Relaxed structures: InRu

In InRu, one In atom in 16 was replaced by Sc, Ti or Hf. All runs used one cell of 32 atoms, in which the atoms and the lattice relaxed.

Sc substituting for In in InRu (Pm-3m), 1 in 16, relaxed in PBEsol (Quantum ESPRESSO):
{"group": "Fm-3m", "cell": {"a": 12.73}, "sites": [["In", "4a", 0, 0, 0], ["In", "8c", 0.25, 0.25, 0.25], ["In", "24d", 0, 0.25, 0.25], ["In", "24e", 0, 0, 0.2527], ["Ru", "32f", 0.1246, 0.1246, 0.1246], ["Ru", "32f", 0.1263, 0.1263, 0.3737], ["Sc", "4b", 0, 0, 0.5]]}

Ti substituting for In in InRu (Pm-3m), 1 in 16, relaxed in PBEsol (Quantum ESPRESSO):
{"group": "Fm-3m", "cell": {"a": 12.698}, "sites": [["In", "4a", 0, 0, 0], ["In", "8c", 0.25, 0.25, 0.25], ["In", "24d", 0, 0.25, 0.25], ["In", "24e", 0, 0, 0.2511], ["Ru", "32f", 0.123, 0.123, 0.377], ["Ru", "32f", 0.1251, 0.1251, 0.1251], ["Ti", "4b", 0, 0, 0.5]]}

Hf substituting for In in InRu (Pm-3m), 1 in 16, relaxed in PBEsol (Quantum ESPRESSO):
{"group": "Fm-3m", "cell": {"a": 12.733}, "sites": [["Hf", "4b", 0, 0, 0.5], ["In", "4a", 0, 0, 0], ["In", "8c", 0.25, 0.25, 0.25], ["In", "24d", 0, 0.25, 0.25], ["In", "24e", 0, 0, 0.2511], ["Ru", "32f", 0.1249, 0.1249, 0.1249], ["Ru", "32f", 0.1253, 0.1253, 0.3747]]}
